Crystal record: Ca6NiRhCu2 (Pm)

Ca6NiRhCu2 was derived from Ca3PdCu (P21/m) by replacing Pd by Rh, then replacing 50% of the Rh by Ni in an ordered pattern.

The geometry is from r2SCAN (VASP, 500 eV cutoff) under symmetry constraints. Values from PBEsol (VASP) and the machine-learned potential PET-OMat-S follow a separate relaxation.

Computing times, on virtual CPUs of a shared Intel Xeon server
Method | k-points | One run
r2SCAN (VASP) | 5×8×5 | not given
r2SCAN (GPAW) | 5×8×5 | 16 min on 8 CPUs
PBEsol (VASP) | 5×8×5 | not given
MS-PBEl (VASP) | 5×8×5 | not given
PET-OMat-S | n/a | under 1 s on 1 CPU
One run is the wall time to compute the 10-atom cell from scratch, at fixed geometry with those k-points, plus any analysis of its bands, orbitals and charges, which differs between methods.

The properties listed below are for a state with no moment on Ni. The density of states is a broadened average over interpolated bands, and can be 20% or more from the value at the Fermi level itself.

The crystal is monoclinic (Pm). Its primitive cell in POSCAR format:
Ca6NiRhCu2
1.0
0 -3.0001 7.2064
4.213 0 0
0 8.2078 0.0777
Ca Cu Ni Rh
6 2 1 1
Direct
0.0971 0.75 0.2228
0.9103 0.25 0.7793
0.3164 0.75 0.9323
0.6841 0.25 0.0715
0.6238 0.75 0.4015
0.3704 0.25 0.5921
0.0427 0.75 0.5655
0.9546 0.25 0.435
0.646 0.75 0.81
0.3547 0.25 0.1901

At 0 K, PET-OMat-S finds no imaginary vibration in a supercell of 20 atoms.

Formation energy (eV/atom): r2SCAN gives −0.127, PBEsol gives −0.122, PET-OMat-S gives −0.162
Volume per atom (Å³): r2SCAN gives 25.02, PBEsol gives 24.07, PET-OMat-S gives 25.25
Bulk modulus (GPa): PET-OMat-S gives 36
Density of states within 0.4 eV of E_F (states/eV per atom): r2SCAN gives 0.47, PBEsol gives 0.48

It has no band gap in r2SCAN.